Crystal record: In2SnF6 (Fm-3m)

This crystal was derived from Tl2SnCl6 (Fm-3m) by replacing Cl by F, then replacing Tl by In.

Structure relaxed by r2SCAN in the program VASP. Also run on that structure: the hybrid HSE06@PBE (GPAW). Relaxed separately: PBEsol (GPAW) and the machine-learned potential PET-MAD-S 1.6.

Computing times, on virtual CPUs of a shared Intel Xeon server
Method | k-points | One run
r2SCAN (VASP) | 5×5×5 | not given
r2SCAN (GPAW) | 5×5×5 | 6 min on 4 CPUs
PBEsol (GPAW) | 5×5×5 | 63 s on 2 CPUs
MS2 (GPAW) | 5×5×5 | 6.6 min on 4 CPUs
HSE06@PBE (GPAW) | 3×3×3 | 77 s on 2 CPUs
PET-MAD-S 1.6 | n/a | under 1 s on 1 CPU
One run is the wall time to compute the 9-atom cell from scratch, at fixed geometry with those k-points, plus any analysis of its bands, orbitals and charges, which differs between methods.

A machine-learned potential finds that this structure, once disturbed, distorts and gains at least 39 meV per atom.

The crystal is cubic (Fm-3m). Its primitive cell in extended XYZ format, in Å:
9
Lattice="-3.0536 -3.0536 4.3185 -3.0536 3.0536 4.3185 -6.1073 0 0" pbc="T T T"
F -6.107 0 6.654
F -7.759 -1.652 4.318
F -4.456 1.652 4.318
F -6.107 0 1.983
F -7.759 1.652 4.318
F -4.456 -1.652 4.318
Sn 0 0 0
In -9.161 0 6.478
In -3.054 0 2.159

Sn has 6 F at 1.98 Å.

Property | Method and value
Band gap (eV) | r2SCAN gives 3.51, HSE06@PBE gives 4.10, PBEsol gives 3.05
Formation energy (eV/atom) | r2SCAN gives −2.299, PBEsol gives −2.093, PET-MAD-S 1.6 gives −2.322
Volume per atom (Å³) | r2SCAN gives 17.90, PBEsol gives 17.55, PET-MAD-S 1.6 gives 18.04
Bulk modulus (GPa) | PBEsol gives 20, PET-MAD-S 1.6 gives 25
Harmonic-mean electron mass (m_e) | r2SCAN gives 0.580, PBEsol gives 0.563
Harmonic-mean hole mass (m_e) | r2SCAN gives 2.01, PBEsol gives 1.93

In r2SCAN the gap is direct; the valence edge is mainly In s and F p; the conduction edge is mainly In p and F p.

At 0 K, PBEsol finds it unstable, with imaginary vibration at the zone centre (down to 55i cm⁻¹).